Computed properties of Be4Te3O (P-43m)

Be4Te3O was built from BeS (F-43m) by replacing 25% of the S by O in an ordered pattern, then replacing S by Te.

Method
Our DFT code relaxed the cell in r2SCAN, with our DFT code's soft PAW datasets, plane waves to 500 eV, Gaussian smearing of 0.02 eV. That geometry also served for the hybrid HSE06 (our DFT code) and the hybrid r2SCAN0+SOC (our DFT code). A copy was also relaxed with PBEsol (our DFT code).

Computing times, on virtual CPUs of a shared AMD EPYC server
Method | k-points | One run
r2SCAN (our DFT code) | 6×6×6 | 29 s on 1 CPU
PBEsol (our DFT code) | 6×6×6 | 33 s on 1 CPU
r2SCAN+rVV10 (our DFT code) | 6×6×6 | 16 s on 1 CPU
rMGGAC (VASP) | 6×6×6 | not given
HSE06 (our DFT code) | 3×3×3 | 30 s on 1 CPU
r2SCAN0+SOC (our DFT code) | 3×3×3 | 2.5 min on 2 CPUs
One run is the wall time to compute the 8-atom cell from scratch, at fixed geometry with those k-points, plus any analysis of its bands, orbitals and charges, which differs between methods.

r2SCAN0 is a global hybrid on r2SCAN. r2SCAN0 typically makes a semiconductor's gap 0.7 eV too wide.

Structure
The crystal is cubic (P-43m). Its primitive cell in fractional coordinates:
a, b, c = 5.214, 5.214, 5.214 Å; α, β, γ = 90°, 90°, 90°
Be 0.0499 0.9501 0.9501
Be 0.0499 0.5499 0.5499
Be 0.4501 0.9501 0.5499
Be 0.4501 0.5499 0.9501
O 0.25 0.75 0.75
Te 0.25 0.25 0.25
Te 0.75 0.75 0.25
Te 0.75 0.25 0.75

Be has 1 O at 1.81 and 3 Te at 2.44 Å.

Properties
Band gap (eV): r2SCAN gives 0.19, HSE06 gives 0.58, PBEsol gives 0.00, r2SCAN0+SOC gives 1.38
Formation energy (eV/atom): r2SCAN gives −0.657, PBEsol gives −0.584
Volume per atom (Å³): r2SCAN gives 17.72, PBEsol gives 17.27
Bulk modulus (GPa): PBEsol gives 78
Shear modulus (GPa): PBEsol gives 47
Debye temperature from elasticity (K): PBEsol gives 382
Highest TO phonon at Γ (cm⁻¹): PBEsol gives 553

The r2SCAN gap is so narrow that the bands may be crossed or inverted. The machine-learned potential SevenNet-0 disagrees on the shear modulus, giving 21 GPa.

Stability
At 0 K, PBEsol finds no imaginary vibration at the zone centre.